Relaxed structures: Ga3AlN2P2

In Ga3AlN2P2, a fraction x of the Ga atoms was replaced by In. Every composition used one cell of 8 atoms with 3 of these sites, and the atoms and the lattice relaxed.

Ga3AlN2P2 (Amm2), relaxed in WC (GPAW):
{"group": "Amm2", "cell": {"a": 3.526, "b": 7.107, "c": 9.932}, "sites": [["Al", "2b", 0.5, 0, 0.5307], ["Ga", "2b", 0.5, 0, 0.0177], ["Ga", "4d", 0, 0.2472, 0.228], ["N", "2a", 0, 0, 0.1226], ["N", "2a", 0, 0, 0.6198], ["P", "4e", 0.5, 0.2434, 0.3765]]}

Ga3AlN2P2 (Amm2), relaxed in MS1 (VASP):
{"group": "Amm2", "cell": {"a": 3.516, "b": 7.074, "c": 9.922}, "sites": [["Al", "2b", 0.5, 0, 0.5271], ["Ga", "2b", 0.5, 0, 0.0206], ["Ga", "4d", 0, 0.2487, 0.2299], ["N", "2a", 0, 0, 0.1241], ["N", "2a", 0, 0, 0.618], ["P", "4e", 0.5, 0.2476, 0.3752]]}

Ga3AlN2P2 (Amm2), relaxed in HISS (our DFT code):
{"group": "Amm2", "cell": {"a": 3.489, "b": 7.013, "c": 9.823}, "sites": [["Al", "2b", 0.5, 0, 0.5297], ["Ga", "2b", 0.5, 0, 0.0183], ["Ga", "4d", 0, 0.2471, 0.2285], ["N", "2a", 0, 0, 0.1229], ["N", "2a", 0, 0, 0.6211], ["P", "4e", 0.5, 0.2454, 0.3755]]}

Ga3AlN2P2 (Amm2), relaxed in PBEsol+D3 (SIESTA):
{"group": "Amm2", "cell": {"a": 3.505, "b": 7.04, "c": 9.894}, "sites": [["Al", "2b", 0.5, 0, 0.5305], ["Ga", "2b", 0.5, 0, 0.0176], ["Ga", "4d", 0, 0.2469, 0.2285], ["N", "2a", 0, 0, 0.1225], ["N", "2a", 0, 0, 0.6209], ["P", "4e", 0.5, 0.2441, 0.3758]]}

InGa2AlN2P2 (Pm), relaxed in r2SCAN (our DFT code):
{"group": "Pm", "cell": {"a": 6.23, "b": 3.549, "c": 6.237, "beta": 108.11}, "sites": [["Al", "1b", 0.5227, 0.5, 0.4651], ["Ga", "1a", 0.4783, 0, 0.0177], ["Ga", "1b", 0.0219, 0.5, 0.9876], ["In", "1a", 0.9752, 0, 0.5309], ["N", "1a", 0.1372, 0, 0.9001], ["N", "1a", 0.5984, 0, 0.366], ["P", "1b", 0.1395, 0.5, 0.3682], ["P", "1b", 0.6267, 0.5, 0.8644]]}

InGa2AlN2P2 (Pm), relaxed in PBEsol (our DFT code):
{"group": "Pm", "cell": {"a": 6.23, "b": 3.526, "c": 6.241, "beta": 108.22}, "sites": [["Al", "1b", 0.5251, 0.5, 0.4651], ["Ga", "1a", 0.4776, 0, 0.0181], ["Ga", "1b", 0.0208, 0.5, 0.9868], ["In", "1a", 0.9742, 0, 0.5327], ["N", "1a", 0.1368, 0, 0.9004], ["N", "1a", 0.599, 0, 0.3649], ["P", "1b", 0.1405, 0.5, 0.3681], ["P", "1b", 0.626, 0.5, 0.8639]]}

InGa2AlN2P2 (Pm), relaxed in WC (GPAW):
{"group": "Pm", "cell": {"a": 6.263, "b": 3.542, "c": 6.268, "beta": 108.37}, "sites": [["Al", "1b", 0.5256, 0.5, 0.4659], ["Ga", "1a", 0.4773, 0, 0.0183], ["Ga", "1b", 0.0199, 0.5, 0.9864], ["In", "1a", 0.9749, 0, 0.5314], ["N", "1a", 0.1347, 0, 0.8969], ["N", "1a", 0.601, 0, 0.3682], ["P", "1b", 0.1419, 0.5, 0.37], ["P", "1b", 0.6248, 0.5, 0.8629]]}

InGa2AlN2P2 (Pm), relaxed in r2SCAN+rVV10+SOC (our DFT code):
{"group": "Pm", "cell": {"a": 6.214, "b": 3.537, "c": 6.221, "beta": 108.07}, "sites": [["Al", "1b", 0.5229, 0.5, 0.4646], ["Ga", "1a", 0.4784, 0, 0.0176], ["Ga", "1b", 0.0221, 0.5, 0.9876], ["In", "1a", 0.9745, 0, 0.5317], ["N", "1a", 0.1374, 0, 0.9005], ["N", "1a", 0.5983, 0, 0.3654], ["P", "1b", 0.1394, 0.5, 0.3684], ["P", "1b", 0.627, 0.5, 0.8641]]}

InGa2AlN2P2 (Pm), relaxed in MS1 (VASP):
{"group": "Pm", "cell": {"a": 6.247, "b": 3.559, "c": 6.254, "beta": 107.95}, "sites": [["Al", "1b", 0.5305, 0.5, 0.4752], ["Ga", "1a", 0.9803, 0, 0.5238], ["Ga", "1b", 0.0162, 0.5, 0.9793], ["In", "1a", 0.4728, 0, 0.0246], ["N", "1a", 0.1025, 0, 0.864], ["N", "1a", 0.6297, 0, 0.4005], ["P", "1b", 0.1321, 0.5, 0.3742], ["P", "1b", 0.6359, 0.5, 0.8584]]}

InGa2AlN2P2 (Pm), relaxed in HSE06 (our DFT code):
{"group": "Pm", "cell": {"a": 6.235, "b": 3.541, "c": 6.241, "beta": 108.26}, "sites": [["Al", "1b", 0.5234, 0.5, 0.4658], ["Ga", "1a", 0.4772, 0, 0.0185], ["Ga", "1b", 0.0221, 0.5, 0.9866], ["In", "1a", 0.9749, 0, 0.5307], ["N", "1a", 0.1362, 0, 0.8987], ["N", "1a", 0.5998, 0, 0.3666], ["P", "1b", 0.1399, 0.5, 0.3683], ["P", "1b", 0.6264, 0.5, 0.8648]]}

InGa2AlN2P2 (Pm), relaxed in HISS (our DFT code):
{"group": "Pm", "cell": {"a": 6.175, "b": 3.542, "c": 6.183, "beta": 108.13}, "sites": [["Al", "1b", 0.5224, 0.5, 0.4652], ["Ga", "1a", 0.4775, 0, 0.0181], ["Ga", "1b", 0.0226, 0.5, 0.9877], ["In", "1a", 0.9766, 0, 0.529], ["N", "1a", 0.1357, 0, 0.8986], ["N", "1a", 0.6001, 0, 0.3667], ["P", "1b", 0.1386, 0.5, 0.3692], ["P", "1b", 0.6265, 0.5, 0.8656]]}

InGa2AlN2P2 (Pm), relaxed in PBEsol+D3 (SIESTA):
{"group": "Pm", "cell": {"a": 6.242, "b": 3.527, "c": 6.251, "beta": 108.43}, "sites": [["Al", "1b", 0.5252, 0.5, 0.4657], ["Ga", "1a", 0.4779, 0, 0.0172], ["Ga", "1b", 0.0205, 0.5, 0.9872], ["In", "1a", 0.9745, 0, 0.5321], ["N", "1a", 0.1369, 0, 0.9009], ["N", "1a", 0.5982, 0, 0.3646], ["P", "1b", 0.1411, 0.5, 0.3691], ["P", "1b", 0.6256, 0.5, 0.8632]]}

In2GaAlN2P2 (Amm2), relaxed in r2SCAN (our DFT code):
{"group": "Amm2", "cell": {"a": 3.586, "b": 7.527, "c": 10.369}, "sites": [["Al", "2b", 0.5, 0, 0.5265], ["Ga", "2b", 0.5, 0, 0.0158], ["In", "4d", 0, 0.2479, 0.2263], ["N", "2a", 0, 0, 0.1129], ["N", "2a", 0, 0, 0.6102], ["P", "4e", 0.5, 0.2466, 0.391]]}

In2GaAlN2P2 (Amm2), relaxed in PBEsol (our DFT code):
{"group": "Amm2", "cell": {"a": 3.558, "b": 7.517, "c": 10.384}, "sites": [["Al", "2b", 0.5, 0, 0.5277], ["Ga", "2b", 0.5, 0, 0.0157], ["In", "4d", 0, 0.2476, 0.2253], ["N", "2a", 0, 0, 0.1127], ["N", "2a", 0, 0, 0.6111], ["P", "4e", 0.5, 0.2461, 0.3911]]}

In2GaAlN2P2 (Amm2), relaxed in HSE06 (our DFT code):
{"group": "Amm2", "cell": {"a": 3.572, "b": 7.516, "c": 10.387}, "sites": [["Al", "2b", 0.5, 0, 0.5265], ["Ga", "2b", 0.5, 0, 0.0165], ["In", "4d", 0, 0.248, 0.2257], ["N", "2a", 0, 0, 0.1136], ["N", "2a", 0, 0, 0.611], ["P", "4e", 0.5, 0.2464, 0.3905]]}

In2GaAlN2P2 (Amm2), relaxed in PBEsol+D3 (SIESTA):
{"group": "Amm2", "cell": {"a": 3.562, "b": 7.514, "c": 10.415}, "sites": [["Al", "2b", 0.5, 0, 0.5277], ["Ga", "2b", 0.5, 0, 0.0153], ["In", "4d", 0, 0.2474, 0.226], ["N", "2a", 0, 0, 0.1123], ["N", "2a", 0, 0, 0.6108], ["P", "4e", 0.5, 0.2453, 0.3909]]}

In3AlN2P2 (Amm2), relaxed in r2SCAN+rVV10+SOC (our DFT code):
{"group": "Amm2", "cell": {"a": 3.688, "b": 7.635, "c": 10.557}, "sites": [["Al", "2b", 0.5, 0, 0.5267], ["In", "2b", 0.5, 0, 0.0153], ["In", "4d", 0, 0.2486, 0.2275], ["N", "2a", 0, 0, 0.1249], ["N", "2a", 0, 0, 0.6101], ["P", "4e", 0.5, 0.2343, 0.3841]]}

In3AlN2P2 (Amm2), relaxed in MS1 (VASP):
{"group": "Amm2", "cell": {"a": 3.71, "b": 7.684, "c": 10.635}, "sites": [["Al", "2b", 0.5, 0, 0.5251], ["In", "2b", 0.5, 0, 0.0162], ["In", "4d", 0, 0.2495, 0.2278], ["N", "2a", 0, 0, 0.1257], ["N", "2a", 0, 0, 0.6089], ["P", "4e", 0.5, 0.2352, 0.3843]]}

In3AlN2P2 (Amm2), relaxed in HSE06 (our DFT code):
{"group": "Amm2", "cell": {"a": 3.692, "b": 7.632, "c": 10.59}, "sites": [["Al", "2b", 0.5, 0, 0.5265], ["In", "2b", 0.5, 0, 0.0155], ["In", "4d", 0, 0.2483, 0.2275], ["N", "2a", 0, 0, 0.1247], ["N", "2a", 0, 0, 0.6108], ["P", "4e", 0.5, 0.2346, 0.3838]]}

In3AlN2P2 (Amm2), relaxed in HISS (our DFT code):
{"group": "Amm2", "cell": {"a": 3.689, "b": 7.574, "c": 10.484}, "sites": [["Al", "2b", 0.5, 0, 0.5258], ["In", "2b", 0.5, 0, 0.016], ["In", "4d", 0, 0.2483, 0.2283], ["N", "2a", 0, 0, 0.1245], ["N", "2a", 0, 0, 0.6111], ["P", "4e", 0.5, 0.2354, 0.383]]}

In3AlN2P2 (Amm2), relaxed in rev-vdW-DF2 (CP2K):
{"group": "Amm2", "cell": {"a": 3.722, "b": 7.728, "c": 10.733}, "sites": [["Al", "2b", 0.5, 0, 0.5262], ["In", "2b", 0.5, 0, 0.014], ["In", "4d", 0, 0.2482, 0.2282], ["N", "2a", 0, 0, 0.1247], ["N", "2a", 0, 0, 0.6092], ["P", "4e", 0.5, 0.2333, 0.3847]]}

In3AlN2P2 (Amm2), relaxed in PBEsol+D3 (SIESTA):
{"group": "Amm2", "cell": {"a": 3.696, "b": 7.642, "c": 10.57}, "sites": [["Al", "2b", 0.5, 0, 0.5281], ["In", "2b", 0.5, 0, 0.0137], ["In", "4d", 0, 0.2484, 0.228], ["N", "2a", 0, 0, 0.1241], ["N", "2a", 0, 0, 0.6101], ["P", "4e", 0.5, 0.233, 0.384]]}
